Computed properties of RuAlO3 (R-3)

RuAlO3 was built from TiAlO3 (R-3) by replacing Ti by Ru.

How was it computed?
We optimised the atoms and lattice with plane-wave r2SCAN in VASP, keeping the symmetry. For comparison we relaxed it with PBEsol (GPAW) and the machine-learned potential SevenNet-0.

Computing times, on virtual CPUs of a shared Intel Xeon server
Method | k-points | One run
r2SCAN (VASP) | 8×8×8 | not given
r2SCAN (GPAW) | 8×8×8 | 6.7 min on 8 CPUs
PBEsol (GPAW) | 8×8×8 | 2.4 min on 8 CPUs
r2SCAN-L (VASP) | 8×8×8 | not given
HSE06 (VASP) | 5×5×5 | not given
SevenNet-0 | n/a | under 1 s on 1 CPU
PBEsol+DMFT (w2dynamics) | 8×8×8 | not given
One run is the wall time to compute the 10-atom cell from scratch, at fixed geometry with those k-points, plus any analysis of its bands, orbitals and charges, which differs between methods. DMFT's k-points and times are for primitive cells, which can have fewer atoms, and one run covers its bands and all the iterations of its loop.

r2SCAN often misses the gap of magnetic compounds like this one. The density of states is a broadened average over interpolated bands, and can be 20% or more from the value at the Fermi level itself. Bulk RuAlO3 was computed with parallel spins. At its relaxed geometry under PBEsol, one antiparallel start ends about 70 meV per magnetic atom higher, and no other order was tried.

Where are the atoms?
data_RuAlO3
_symmetry_space_group_name_H-M 'R-3'
_symmetry_Int_Tables_number 148
_cell_length_a 4.859
_cell_length_b 4.859
_cell_length_c 14.092
_cell_angle_alpha 90
_cell_angle_beta 90
_cell_angle_gamma 120
loop_
_atom_site_label
_atom_site_fract_x
_atom_site_fract_y
_atom_site_fract_z
O1 0.3536 0.0325 0.0914
Al1 0 0 0.151
Ru1 0 0 0.3441

What does the calculation predict?
Formation energy (eV/atom): r2SCAN gives −2.090, PBEsol gives −1.831
Spin moment per atom (μB): r2SCAN gives 0.20, PBEsol gives 0.20
Volume per atom (Å³): r2SCAN gives 9.61, PBEsol gives 9.58, SevenNet-0 gives 9.78
Density of states at E_F (states/eV per atom): r2SCAN gives 0.31, PBEsol gives 0.40

It has no band gap in r2SCAN, and the states at the Fermi level are mainly Ru d. Dynamical mean-field theory (PBEsol+DMFT in w2dynamics; U = 4.8 eV and J = 0.62 eV on Ru d; a static U of 8 eV on O p) describes the paramagnet at 600 K. Such results depend on U and J, and some true Mott insulators stay metals. The paramagnet is a metal whose quasiparticles are damped, so its mass enhancement is rough. It has a mass enhancement of 1.8 and no large unscreened d moment.

What is known of its stability?
At 0 K, SevenNet-0 finds it unstable, with imaginary vibration at the zone centre (down to 104i cm⁻¹).